Relaxed structures: TiTa2NbC4

In TiTa2NbC4, a fraction x of the Ti atoms was replaced by Hf. Every composition used one cell of 16 atoms with 2 of these sites, and the atoms and the lattice relaxed.

TiTa2NbC4 (P-1), relaxed in r2SCAN (VASP):
{"group": "P-1", "cell": {"a": 3.142, "b": 5.439, "c": 5.44, "alpha": 80.37, "beta": 73.22, "gamma": 89.98}, "sites": [["C", "2i", 0.1242, 0.3779, 0.7515], ["C", "2i", 0.3743, 0.1284, 0.2514], ["Nb", "1a", 0, 0, 0], ["Ta", "2i", 0.2484, 0.7474, 0.5031], ["Ti", "1e", 0.5, 0.5, 0]]}

TiTa2NbC4 (P-1), relaxed in PBEsol (Quantum ESPRESSO):
{"group": "P-1", "cell": {"a": 3.119, "b": 5.399, "c": 5.399, "alpha": 80.38, "beta": 89.99, "gamma": 73.22}, "sites": [["C", "2i", 0.1237, 0.7526, 0.378], ["C", "2i", 0.3747, 0.2507, 0.1287], ["Nb", "1a", 0, 0, 0], ["Ta", "2i", 0.2491, 0.5019, 0.7478], ["Ti", "1f", 0.5, 0, 0.5]]}

HfTiTa4Nb2C8 (P-1), relaxed in PBEsol (Quantum ESPRESSO):
{"group": "P-1", "cell": {"a": 5.447, "b": 6.285, "c": 6.285, "alpha": 60.02, "beta": 73.26, "gamma": 73.22}, "sites": [["C", "2i", 0.2503, 0.128, 0.6229], ["C", "2i", 0.2523, 0.6251, 0.6198], ["C", "2i", 0.2531, 0.6242, 0.1294], ["C", "2i", 0.2555, 0.121, 0.1262], ["Hf", "1c", 0, 0.5, 0], ["Nb", "1a", 0, 0, 0], ["Nb", "1b", 0, 0, 0.5], ["Ta", "2i", 0.4978, 0.2499, 0.2519], ["Ta", "2i", 0.4984, 0.2513, 0.7486], ["Ti", "1g", 0, 0.5, 0.5]]}
